Crystal record: PrCoSb (Amm2)

The starting structure is that of TiRuAs (Ima2), with Ti replaced by Pr, Ru replaced by Co, and As replaced by Sb.

Method
VASP relaxed the atoms and the lattice in PBE, with PBE PAW potentials (Co, Sb, Pr_3), a 520 eV cutoff, Gaussian smearing of 0.1 eV and 5×5×5 k-points along the computed cell's own vectors. The spins are collinear and spin–orbit coupling is left out, so no moment has an orbital part. An atom's moment is the part within a sphere round it, so the atoms' moments needn't add up to the cell's. In a test, such moments on V to Ni lay typically 0.2 to 0.4 μB from measured ordered moments. In a test, a search of spin orders like the one below ended with antiparallel spins for three in four known antiferromagnets, and with parallel ones for seven in eight ferromagnets.

Computing times, on virtual CPUs of a shared server
Method | k-points | Work | Runs | Total CPU time
PBE (VASP) | 5×5×5 | 1 cell of 18 atoms, relaxed | 17 | 31 h
A total includes any relaxation, mostly from another method's geometry, and further runs for band edges, spin states, other properties or references, whose cells and meshes can differ.

A machine-learned potential finds that the relaxed structure, once disturbed, distorts and gains about 68 meV per atom or more. The relaxed crystal lies within 0.1 Å of the higher symmetry P-62m. In a test of crystals so near a higher symmetry, about one in twenty had stopped over 1 meV per atom short of its minimum. The 4f electrons of Pr are frozen in the core, as in Pr³⁺, so no computed moment includes theirs. By Hund's rules the free ion has 3.2 μB, from spin and orbit together, and a crystal's field can lower that. The PBE formation energy is against the pure elements, each relaxed by the same method, and has no fitted corrections. In a test on known compounds, such values lay typically 0.05 eV per atom from measured enthalpies, and over 0.18 in one case of ten. It doesn't show whether the crystal is stable against other compounds.

Results
Net spin moment of the 18-atom cell, without the 4f electrons of Pr: PBE gives 0.00 μB
Formation energy: PBE gives −0.452 eV/atom
Volume: PBE gives 22.62 Å³ per atom

In PBE the state given has antiparallel spins that cancel, and no gap or one of under 0.1 eV. Its spins started with sizes of 2.5 μB on Co. The crystal was first relaxed from a start with parallel spins, and two other patterns of signs were then tried at that geometry. The lower lay 26 meV per atom of Co below the first state, so it was relaxed in its turn and is the one given. The first had parallel spins, with a net moment of 6.57 μB for this cell. An order that wasn't tried may lie lower. The relaxation kept the symmetry of the atoms and their starting spins. Any distortions of under 0.02 Å were then averaged out. The crystal started in the space group Ima2 and ended in Amm2. That change may belong to this one state at 0 K, and need not be seen in a sample.

Structure
The crystal is orthorhombic (Amm2). Its 18-atom cell in POSCAR format:
PrCoSb
1.0
-4.3942 6.3447 3.6507
4.3942 -6.3447 3.6507
4.3942 6.3447 -3.6507
Co Sb Pr
6 6 6
Direct
0.7468 0.8602 0.8865
0.9737 0.8602 0.1135
0.9737 0.3602 0.6135
0.7468 0.3602 0.3865
0.5187 0.0187 0.5
0.5187 0.5187 0
0.4133 0.7469 0.6664
0.0804 0.7469 0.3336
0.0804 0.2469 0.8336
0.4133 0.2469 0.1664
0.7461 0.9961 0.25
0.7461 0.4961 0.75
0.3292 0.7883 0.041
0.7473 0.2883 0.959
0.1645 0.9145 0.75
0.1645 0.4145 0.25
0.7473 0.7883 0.459
0.3292 0.2883 0.541

Spin moments in μB, without the 4f electrons of Pr, in the same order of atoms:
PBE: 1.22 1.22 −1.22 −1.22 −1.19 1.19 0.00 0.00 0.00 0.00 0.00 0.00 0.00 0.00 0.00 0.00 0.00 0.00